Relaxed structures: Mn2HfTiO6

In Mn2HfTiO6, one Hf atom in 4 was replaced by Zr, Nb or Bi. All runs used one cell of 40 atoms, in which the atoms and the lattice relaxed.

Mn2HfTiO6 (R3), spin-polarized, relaxed in LDA (VASP):
{"group": "R3", "cell": {"a": 5.126, "c": 13.956}, "sites": [["Hf", "3a", 0, 0, 0.5052], ["Mn", "3a", 0, 0, 0.2141], ["Mn", "3a", 0, 0, 0.7153], ["O", "9b", 0.0086, 0.3653, 0.2726], ["O", "9b", 0.0123, 0.7089, 0.1032], ["Ti", "3a", 0, 0, 0.0053]]}

Zr substituting for Hf in Mn2HfTiO6 (R3), 1 in 4, spin-polarized, relaxed in LDA (VASP):
{"group": "R3", "cell": {"a": 10.256, "c": 13.974}, "sites": [["Hf", "9b", 0.1666, 0.833, 0.8282], ["Mn", "3a", 0, 0, 0.2855], ["Mn", "3a", 0, 0, 0.7858], ["Mn", "9b", 0.0002, 0.5, 0.786], ["Mn", "9b", 0.167, 0.8326, 0.6184], ["O", "9b", 0.0042, 0.3217, 0.7277], ["O", "9b", 0.0043, 0.8217, 0.7272], ["O", "9b", 0.0054, 0.6511, 0.8963], ["O", "9b", 0.0067, 0.1519, 0.8969], ["O", "9b", 0.0106, 0.8477, 0.393], ["O", "9b", 0.0145, 0.187, 0.2301], ["O", "9b", 0.1698, 0.4829, 0.2305], ["O", "9b", 0.1711, 0.155, 0.0605], ["Ti", "3a", 0, 0, 0.9946], ["Ti", "9b", 0.0003, 0.5, 0.9948], ["Zr", "3a", 0, 0, 0.4961]]}

Nb substituting for Hf in Mn2HfTiO6 (R3), 1 in 4, spin-polarized, relaxed in LDA (VASP):
{"group": "R3", "cell": {"a": 10.218, "c": 13.94}, "sites": [["Hf", "9b", 0.1664, 0.3337, 0.8281], ["Mn", "3a", 0, 0, 0.2959], ["Mn", "3a", 0, 0, 0.7847], ["Mn", "9b", 0.0018, 0.5016, 0.7863], ["Mn", "9b", 0.0028, 0.501, 0.2854], ["Nb", "3a", 0, 0, 0.4895], ["O", "9b", 0.0042, 0.1517, 0.8964], ["O", "9b", 0.0046, 0.323, 0.7266], ["O", "9b", 0.0056, 0.6513, 0.8967], ["O", "9b", 0.0066, 0.8239, 0.7264], ["O", "9b", 0.013, 0.8466, 0.3972], ["O", "9b", 0.0151, 0.1863, 0.2305], ["O", "9b", 0.1718, 0.1553, 0.0598], ["O", "9b", 0.1741, 0.0175, 0.562], ["Ti", "3a", 0, 0, 0.9936], ["Ti", "9b", 0.0003, 0.4999, 0.9937]]}

Bi substituting for Hf in Mn2HfTiO6 (R3), 1 in 4, spin-polarized, relaxed in LDA (VASP):
{"group": "R3", "cell": {"a": 10.291, "c": 13.981}, "sites": [["Bi", "3a", 0, 0, 0.5141], ["Hf", "9b", 0.1686, 0.338, 0.8284], ["Mn", "3a", 0, 0, 0.299], ["Mn", "3a", 0, 0, 0.7842], ["Mn", "9b", 0.003, 0.5018, 0.7853], ["Mn", "9b", 0.1686, 0.8252, 0.6183], ["O", "9b", 0.0026, 0.6471, 0.8924], ["O", "9b", 0.0033, 0.8201, 0.7246], ["O", "9b", 0.0049, 0.8471, 0.387], ["O", "9b", 0.0054, 0.3242, 0.7301], ["O", "9b", 0.0073, 0.168, 0.2332], ["O", "9b", 0.0124, 0.1534, 0.8959], ["O", "9b", 0.139, 0.4519, 0.2308], ["O", "9b", 0.1718, 0.1558, 0.0584], ["Ti", "3a", 0, 0, 0.9928], ["Ti", "9b", 0.0021, 0.4979, 0.9957]]}
